Relaxed structures: Ag3PdNi

Hydrostatic pressure was applied to Ag3PdNi. The atoms and the lattice relaxed at each pressure.

Ag3PdNi (P2/m), spin-polarized, relaxed in r2SCAN (doubtful):
{"group": "P2/m", "cell": {"a": 4.841, "b": 2.816, "c": 11.452, "beta": 97.5}, "sites": [["Ag", "2m", 0.205, 0, 0.601], ["Ag", "2m", 0.3926, 0, 0.1883], ["Ag", "2n", 0.1064, 0.5, 0.8125], ["Ni", "1a", 0, 0, 0], ["Ni", "1e", 0.5, 0.5, 0], ["Pd", "2n", 0.296, 0.5, 0.3947]]}

Ag3PdNi (P2/m), spin-polarized, relaxed in HSE12 (doubtful):
{"group": "P2/m", "cell": {"a": 4.916, "b": 2.878, "c": 11.51, "beta": 97.59}, "sites": [["Ag", "2m", 0.207, 0, 0.599], ["Ag", "2m", 0.3914, 0, 0.1922], ["Ag", "2n", 0.1076, 0.5, 0.8088], ["Ni", "1a", 0, 0, 0], ["Ni", "1e", 0.5, 0.5, 0], ["Pd", "2n", 0.2945, 0.5, 0.3954]]}

Ag3PdNi (P2/m), at 4 GPa, spin-polarized, relaxed in PBEsol:
{"group": "P2/m", "cell": {"a": 4.764, "b": 2.755, "c": 11.22, "beta": 97.97}, "sites": [["Ag", "2m", 0.203, 0, 0.602], ["Ag", "2m", 0.3939, 0, 0.1882], ["Ag", "2n", 0.1052, 0.5, 0.8125], ["Ni", "1a", 0, 0, 0], ["Ni", "1e", 0.5, 0.5, 0], ["Pd", "2n", 0.2981, 0.5, 0.3955]]}

Ag3PdNi (P2/m), at 4 GPa, spin-polarized, relaxed in r2SCAN (doubtful):
{"group": "P2/m", "cell": {"a": 4.801, "b": 2.787, "c": 11.332, "beta": 97.66}, "sites": [["Ag", "2m", 0.2044, 0, 0.6015], ["Ag", "2m", 0.393, 0, 0.1882], ["Ag", "2n", 0.106, 0.5, 0.8126], ["Ni", "1a", 0, 0, 0], ["Ni", "1e", 0.5, 0.5, 0], ["Pd", "2n", 0.2965, 0.5, 0.3949]]}

Ag3PdNi (P2/m), at 4 GPa, spin-polarized, relaxed in HSE06 (doubtful):
{"group": "P2/m", "cell": {"a": 4.856, "b": 2.827, "c": 11.416, "beta": 97.0}, "sites": [["Ag", "2m", 0.2034, 0, 0.5994], ["Ag", "2m", 0.3968, 0, 0.1924], ["Ag", "2n", 0.1032, 0.5, 0.8092], ["Ni", "1a", 0, 0, 0], ["Ni", "1e", 0.5, 0.5, 0], ["Pd", "2n", 0.2975, 0.5, 0.3957]]}

Ag3PdNi (P2/m), at 8 GPa, spin-polarized, relaxed in PBEsol:
{"group": "P2/m", "cell": {"a": 4.73, "b": 2.735, "c": 11.134, "beta": 97.98}, "sites": [["Ag", "2m", 0.2028, 0, 0.6021], ["Ag", "2m", 0.394, 0, 0.1883], ["Ag", "2n", 0.1052, 0.5, 0.8124], ["Ni", "1a", 0, 0, 0], ["Ni", "1e", 0.5, 0.5, 0], ["Pd", "2n", 0.2982, 0.5, 0.3956]]}

Ag3PdNi (P2/m), at 8 GPa, spin-polarized, relaxed in r2SCAN (doubtful):
{"group": "P2/m", "cell": {"a": 4.766, "b": 2.763, "c": 11.222, "beta": 97.75}, "sites": [["Ag", "2m", 0.2041, 0, 0.6019], ["Ag", "2m", 0.3933, 0, 0.1881], ["Ag", "2n", 0.1058, 0.5, 0.8127], ["Ni", "1a", 0, 0, 0], ["Ni", "1e", 0.5, 0.5, 0], ["Pd", "2n", 0.2968, 0.5, 0.3951]]}

Ag3PdNi (P2/m), at 8 GPa, spin-polarized, relaxed in HSE06 (doubtful):
{"group": "P2/m", "cell": {"a": 4.795, "b": 2.809, "c": 11.302, "beta": 97.36}, "sites": [["Ag", "2m", 0.2049, 0, 0.5999], ["Ag", "2m", 0.3931, 0, 0.1916], ["Ag", "2n", 0.1073, 0.5, 0.8094], ["Ni", "1a", 0, 0, 0], ["Ni", "1e", 0.5, 0.5, 0], ["Pd", "2n", 0.296, 0.5, 0.3958]]}

Ag3PdNi (P2/m), at 16 GPa, spin-polarized, relaxed in PBEsol:
{"group": "P2/m", "cell": {"a": 4.672, "b": 2.701, "c": 10.99, "beta": 98.0}, "sites": [["Ag", "2m", 0.2026, 0, 0.6024], ["Ag", "2m", 0.3942, 0, 0.1883], ["Ag", "2n", 0.1051, 0.5, 0.8123], ["Ni", "1a", 0, 0, 0], ["Ni", "1e", 0.5, 0.5, 0], ["Pd", "2n", 0.2982, 0.5, 0.3956]]}

Ag3PdNi (P2/m), at 16 GPa, spin-polarized, relaxed in r2SCAN (doubtful):
{"group": "P2/m", "cell": {"a": 4.697, "b": 2.726, "c": 11.068, "beta": 97.76}, "sites": [["Ag", "2m", 0.2036, 0, 0.6022], ["Ag", "2m", 0.3938, 0, 0.188], ["Ag", "2n", 0.1055, 0.5, 0.8124], ["Ni", "1a", 0, 0, 0], ["Ni", "1e", 0.5, 0.5, 0], ["Pd", "2n", 0.2972, 0.5, 0.3952]]}

Ag3PdNi (P2/m), at 16 GPa, spin-polarized, relaxed in HSE06 (doubtful):
{"group": "P2/m", "cell": {"a": 4.725, "b": 2.761, "c": 11.13, "beta": 97.47}, "sites": [["Ag", "2m", 0.204, 0, 0.6005], ["Ag", "2m", 0.3934, 0, 0.1913], ["Ag", "2n", 0.107, 0.5, 0.8097], ["Ni", "1a", 0, 0, 0], ["Ni", "1e", 0.5, 0.5, 0], ["Pd", "2n", 0.2967, 0.5, 0.396]]}

Ag3PdNi (P2/m), at 16 GPa, spin-polarized, relaxed in HSE12 (doubtful):
{"group": "P2/m", "cell": {"a": 4.731, "b": 2.765, "c": 11.126, "beta": 97.05}, "sites": [["Ag", "2m", 0.2029, 0, 0.6003], ["Ag", "2m", 0.3966, 0, 0.192], ["Ag", "2n", 0.1035, 0.5, 0.8095], ["Ni", "1a", 0, 0, 0], ["Ni", "1e", 0.5, 0.5, 0], ["Pd", "2n", 0.2977, 0.5, 0.3959]]}
